Crystal record: CsAgRuBr6 (P312)

This crystal was built from KAgRuCl6 (P312) by replacing K by Cs, then replacing Cl by Br.

The geometry is from PBEsol (VASP, 450 eV cutoff) under symmetry constraints. Values from the machine-learned potential PET-OMat-S follow a separate relaxation.

Computing times, on virtual CPUs of a shared Intel Xeon server
Method | k-points | One run
PBEsol (VASP) | 5×5×4 | not given
r2SCAN (Quantum ESPRESSO) | 5×5×4 | 14 min on 8 CPUs
TASK (VASP) | 5×5×4 | not given
HSE06 (VASP) | 3×3×2 | not given
PET-OMat-S | n/a | under 1 s on 1 CPU
PBEsol+DMFT (w2dynamics) | 6×6×4 | not given
One run is the wall time to compute the 9-atom cell from scratch, at fixed geometry with those k-points, plus any analysis of its bands, orbitals and charges, which differs between methods. DMFT's k-points and times are for primitive cells, which can have fewer atoms, and one run covers its bands and all the iterations of its loop.

The formation energy's elemental references include the Br2 molecule. The spins were started parallel, and another order may lie lower. A review of the runs doubts the band gap from HSE06 (VASP) and r2SCAN (Quantum ESPRESSO), as the run may have ended in a false, metastable or unconverged electronic or spin state.

Property | Method and value
Band gap (eV) | PBEsol gives 0.03
Formation energy (eV/atom) | PBEsol gives −0.740, PET-OMat-S gives −0.770
Spin moment per atom (μB) | PBEsol gives 0.22
Volume per atom (Å³) | PBEsol gives 35.86, PET-OMat-S gives 39.06
Bulk modulus (GPa) | PET-OMat-S gives 11

The PBEsol gap is so narrow that the bands may be crossed or inverted. The hybrid M06-2X in the program VASP has no result, as it failed a test of convergence. Dynamical mean-field theory (PBEsol+DMFT in w2dynamics; U = 4.8 eV and J = 0.62 eV on Ru d; a static U of 3 eV on Br p) describes the paramagnet at 600 K. Such results depend on U and J, and some true Mott insulators stay metals. The paramagnet is a bad metal, in which d electrons of Ru scatter too strongly to form quasiparticles, so it has no mass enhancement. It has unscreened d moments of up to 1.7 μB.

At 0 K, PET-OMat-S finds a vibration that is very soft or unstable.

The crystal is trigonal (P312). Its primitive cell in POSCAR format:
CsAgRuBr6
1.0
6.8357 0 0
-3.4179 5.9199 0
0 0 7.9748
Br Cs Ru Ag
6 1 1 1
Direct
0.3753 0.0319 0.6768
0.9681 0.3434 0.6768
0.6566 0.6247 0.6768
0.9681 0.6247 0.3232
0.6566 0.0319 0.3232
0.3753 0.3434 0.3232
0 0 0
0.6667 0.3333 0.5
0.3333 0.6667 0.5

Cs has 6 Br at 3.57 Å; Ag has 6 Br at 2.75 Å; Ru has 6 Br at 2.47 Å.